Relaxed structures: Ba3SSe2

In Ba3SSe2, a fraction x of the Ba atoms was replaced by Sr. Every composition used one cell of 12 atoms with 6 of these sites, and the atoms and the lattice relaxed.

Ba3SSe2 (started in Immm), relaxed in SCAN+rVV10 (VASP):
{"group": "C2/m", "cell": {"a": 8.012, "b": 13.871, "c": 4.622, "beta": 125.2}, "sites": [["Ba", "2a", 0, 0, 0], ["Ba", "4g", 0, 0.3386, 0], ["S", "2d", 0, 0.5, 0.5], ["Se", "4h", 0, 0.1677, 0.5]]}

Ba3SSe2 (Immm), relaxed in r2SCAN+D3(BJ)+SOC (our DFT code):
{"group": "Immm", "cell": {"a": 4.619, "b": 6.544, "c": 13.871}, "sites": [["Ba", "2a", 0, 0, 0], ["Ba", "4i", 0, 0, 0.3387], ["S", "2d", 0, 0.5, 0], ["Se", "4j", 0, 0.5, 0.3323]]}

Ba3SSe2 (Immm), relaxed in HISS (our DFT code):
{"group": "Immm", "cell": {"a": 4.626, "b": 6.555, "c": 13.893}, "sites": [["Ba", "2a", 0, 0, 0], ["Ba", "4i", 0, 0, 0.3388], ["S", "2d", 0, 0.5, 0], ["Se", "4j", 0, 0.5, 0.3324]]}

Ba5SrS2Se4 (C2/m), relaxed in PBEsol (our DFT code):
{"group": "C2/m", "cell": {"a": 7.876, "b": 13.624, "c": 7.872, "beta": 109.74}, "sites": [["Ba", "2d", 0, 0.5, 0.5], ["Ba", "4g", 0, 0.3392, 0], ["Ba", "4h", 0, 0.1617, 0.5], ["S", "4i", 0.2435, 0, 0.7539], ["Se", "8j", 0.2442, 0.1639, 0.245], ["Sr", "2a", 0, 0, 0]]}

Ba5SrS2Se4 (C2/m), relaxed in r2SCAN+D3(BJ)+SOC (our DFT code):
{"group": "C2/m", "cell": {"a": 7.947, "b": 13.746, "c": 7.943, "beta": 109.73}, "sites": [["Ba", "2d", 0, 0.5, 0.5], ["Ba", "4g", 0, 0.339, 0], ["Ba", "4h", 0, 0.1619, 0.5], ["S", "4i", 0.2431, 0, 0.7544], ["Se", "8j", 0.244, 0.1636, 0.2449], ["Sr", "2a", 0, 0, 0]]}

Ba5SrS2Se4 (C2/m), relaxed in HISS (our DFT code):
{"group": "C2/m", "cell": {"a": 7.962, "b": 13.771, "c": 7.959, "beta": 109.75}, "sites": [["Ba", "2d", 0, 0.5, 0.5], ["Ba", "4g", 0, 0.3391, 0], ["Ba", "4h", 0, 0.1615, 0.5], ["S", "4i", 0.2437, 0, 0.7542], ["Se", "8j", 0.2442, 0.1637, 0.2452], ["Sr", "2a", 0, 0, 0]]}

Ba5SrS2Se4 (C2/m), relaxed in HSE06 (VASP):
{"group": "C2/m", "cell": {"a": 7.97, "b": 13.791, "c": 7.969, "beta": 109.76}, "sites": [["Ba", "2d", 0, 0.5, 0.5], ["Ba", "4g", 0, 0.339, 0], ["Ba", "4h", 0, 0.1614, 0.5], ["S", "4i", 0.2438, 0, 0.7542], ["Se", "8j", 0.2444, 0.1637, 0.2453], ["Sr", "2a", 0, 0, 0]]}

Ba3Sr3S2Se4 (C2), relaxed in PBEsol (our DFT code):
{"group": "C2", "cell": {"a": 7.717, "b": 13.382, "c": 7.714, "beta": 109.5}, "sites": [["Ba", "2a", 0, 0.0012, 0], ["Ba", "2b", 0, 0.1601, 0.5], ["Ba", "2b", 0, 0.4996, 0.5], ["S", "4c", 0.2441, 0.496, 0.2449], ["Se", "4c", 0.2437, 0.6756, 0.7546], ["Se", "4c", 0.245, 0.8286, 0.2466], ["Sr", "2a", 0, 0.339, 0], ["Sr", "2a", 0, 0.6611, 0], ["Sr", "2b", 0, 0.8385, 0.5]]}

Ba3Sr3S2Se4 (C2), relaxed in LDA (VASP):
{"group": "C2", "cell": {"a": 7.646, "b": 13.259, "c": 7.642, "beta": 109.5}, "sites": [["Ba", "2a", 0, 0.0014, 0], ["Ba", "2b", 0, 0.1599, 0.5], ["Ba", "2b", 0, 0.4996, 0.5], ["S", "4c", 0.244, 0.4959, 0.2447], ["Se", "4c", 0.2434, 0.6759, 0.7545], ["Se", "4c", 0.2449, 0.8284, 0.2463], ["Sr", "2a", 0, 0.3388, 0], ["Sr", "2a", 0, 0.6609, 0], ["Sr", "2b", 0, 0.8388, 0.5]]}

Ba3Sr3S2Se4 (C2), relaxed in SCAN+rVV10 (VASP):
{"group": "C2", "cell": {"a": 7.789, "b": 13.508, "c": 7.784, "beta": 109.51}, "sites": [["Ba", "2a", 0, 0.0015, 0], ["Ba", "2b", 0, 0.1599, 0.5], ["Ba", "2b", 0, 0.4995, 0.5], ["S", "4c", 0.244, 0.4958, 0.2449], ["Se", "4c", 0.2433, 0.6757, 0.7548], ["Se", "4c", 0.245, 0.8287, 0.2464], ["Sr", "2a", 0, 0.3389, 0], ["Sr", "2a", 0, 0.6615, 0], ["Sr", "2b", 0, 0.8384, 0.5]]}

Ba3Sr3S2Se4 (C2), relaxed in r2SCAN+D3(BJ)+SOC (our DFT code):
{"group": "C2", "cell": {"a": 7.78, "b": 13.491, "c": 7.776, "beta": 109.5}, "sites": [["Ba", "2a", 0, 0.0012, 0], ["Ba", "2b", 0, 0.1602, 0.5], ["Ba", "2b", 0, 0.4996, 0.5], ["S", "4c", 0.2439, 0.4958, 0.2447], ["Se", "4c", 0.2434, 0.6759, 0.7549], ["Se", "4c", 0.2448, 0.8285, 0.2465], ["Sr", "2a", 0, 0.3388, 0], ["Sr", "2a", 0, 0.6613, 0], ["Sr", "2b", 0, 0.8384, 0.5]]}

Ba3Sr3S2Se4 (C2), relaxed in HISS (our DFT code):
{"group": "C2", "cell": {"a": 7.798, "b": 13.523, "c": 7.795, "beta": 109.5}, "sites": [["Ba", "2a", 0, 0.001, 0], ["Ba", "2b", 0, 0.1603, 0.5], ["Ba", "2b", 0, 0.4997, 0.5], ["S", "4c", 0.2442, 0.496, 0.2451], ["Se", "4c", 0.2437, 0.6755, 0.755], ["Se", "4c", 0.2451, 0.8287, 0.2468], ["Sr", "2a", 0, 0.3391, 0], ["Sr", "2a", 0, 0.6614, 0], ["Sr", "2b", 0, 0.8382, 0.5]]}

Ba3Sr3S2Se4 (C2), relaxed in HSE06 (VASP):
{"group": "C2", "cell": {"a": 7.81, "b": 13.546, "c": 7.807, "beta": 109.49}, "sites": [["Ba", "2a", 0, 0.0009, 0], ["Ba", "2b", 0, 0.1604, 0.5], ["Ba", "2b", 0, 0.4996, 0.5], ["S", "4c", 0.2444, 0.4961, 0.2453], ["Se", "4c", 0.2439, 0.6752, 0.7548], ["Se", "4c", 0.2452, 0.8288, 0.2469], ["Sr", "2a", 0, 0.339, 0], ["Sr", "2a", 0, 0.6616, 0], ["Sr", "2b", 0, 0.8381, 0.5]]}

BaSr5S2Se4 (C2/m), relaxed in PBEsol (our DFT code):
{"group": "C2/m", "cell": {"a": 7.569, "b": 13.124, "c": 7.567, "beta": 109.46}, "sites": [["Ba", "2d", 0, 0.5, 0.5], ["S", "4i", 0.2437, 0, 0.7546], ["Se", "8j", 0.2442, 0.1717, 0.2453], ["Sr", "2a", 0, 0, 0], ["Sr", "4g", 0, 0.3398, 0], ["Sr", "4h", 0, 0.1614, 0.5]]}

BaSr5S2Se4 (C2/m), relaxed in r2SCAN+D3(BJ)+SOC (our DFT code):
{"group": "C2/m", "cell": {"a": 7.624, "b": 13.216, "c": 7.62, "beta": 109.45}, "sites": [["Ba", "2d", 0, 0.5, 0.5], ["S", "4i", 0.2435, 0, 0.755], ["Se", "8j", 0.244, 0.1717, 0.2452], ["Sr", "2a", 0, 0, 0], ["Sr", "4g", 0, 0.3396, 0], ["Sr", "4h", 0, 0.1615, 0.5]]}

BaSr5S2Se4 (C2/m), relaxed in HISS (our DFT code):
{"group": "C2/m", "cell": {"a": 7.646, "b": 13.255, "c": 7.643, "beta": 109.45}, "sites": [["Ba", "2d", 0, 0.5, 0.5], ["S", "4i", 0.2438, 0, 0.7549], ["Se", "8j", 0.2442, 0.1715, 0.2455], ["Sr", "2a", 0, 0, 0], ["Sr", "4g", 0, 0.3395, 0], ["Sr", "4h", 0, 0.1613, 0.5]]}

BaSr5S2Se4 (C2/m), relaxed in HSE06 (VASP):
{"group": "C2/m", "cell": {"a": 7.66, "b": 13.286, "c": 7.66, "beta": 109.46}, "sites": [["Ba", "2d", 0, 0.5, 0.5], ["S", "4i", 0.244, 0, 0.7547], ["Se", "8j", 0.2444, 0.1714, 0.2456], ["Sr", "2a", 0, 0, 0], ["Sr", "4g", 0, 0.3394, 0], ["Sr", "4h", 0, 0.1614, 0.5]]}

Sr3SSe2 (Immm), relaxed in r2SCAN+D3(BJ)+SOC (our DFT code):
{"group": "Immm", "cell": {"a": 4.353, "b": 6.167, "c": 13.073}, "sites": [["S", "2d", 0, 0.5, 0], ["Se", "4j", 0, 0.5, 0.3323], ["Sr", "2a", 0, 0, 0], ["Sr", "4i", 0, 0, 0.3389]]}

Sr3SSe2 (Immm), relaxed in HISS (our DFT code):
{"group": "Immm", "cell": {"a": 4.366, "b": 6.187, "c": 13.115}, "sites": [["S", "2d", 0, 0.5, 0], ["Se", "4j", 0, 0.5, 0.3324], ["Sr", "2a", 0, 0, 0], ["Sr", "4i", 0, 0, 0.3391]]}
